Relaxed structures: ScSb3SeTe5

Sheets with different numbers of (001) layers were taken from layered ScSb3SeTe5, stacked as in the bulk. Indices refer to the conventional cell of the ordered crystal (Cm). Each sheet stands free in vacuum, and its atoms and in-plane lattice relaxed.

A sheet of ScSb3SeTe5 (Cm), 1 layer, relaxed in PBE+D3(BJ) (VASP):
10
Lattice="7.3815 -0.0274 0 -1.1181 3.9334 0 0 0 20.3764" pbc="T T F"
Te 5.832 1.658 6.402
Te 2.821 0.802 6.769
Sb 0.361 0.103 8.164
Sc 3.704 3.178 8.297
Te 1.234 2.477 9.839
Se 4.898 1.392 10.166
Sb 2.92 0.83 11.846
Sb 5.955 3.818 12.125
Te 3.579 3.143 13.553
Te 0.013 2.129 13.934

A sheet of ScSb3SeTe5 (Cm), 2 layers, relaxed in PBE+D3(BJ) (VASP):
20
Lattice="7.4098 -0.0232 0 -1.1201 3.9405 0 0 0 30.261" pbc="T T F"
Te 5.886 1.673 6.343
Te 2.856 0.812 6.705
Sb 0.389 0.11 8.088
Sc 3.741 3.193 8.238
Te 1.273 2.491 9.77
Se 4.946 1.406 10.09
Sb 2.946 0.837 11.744
Sb 5.987 3.831 12.115
Te 3.57 3.144 13.49
Te 0.136 2.168 13.86
Te 5.017 1.426 16.362
Te 2.03 0.577 16.724
Sb 5.806 3.78 18.11
Sc 2.873 2.946 18.281
Te 0.398 2.243 19.779
Se 4.075 1.158 20.118
Sb 2.094 0.595 21.796
Sb 5.135 3.589 22.065
Te 2.755 2.913 23.494
Te 6.584 1.872 23.863
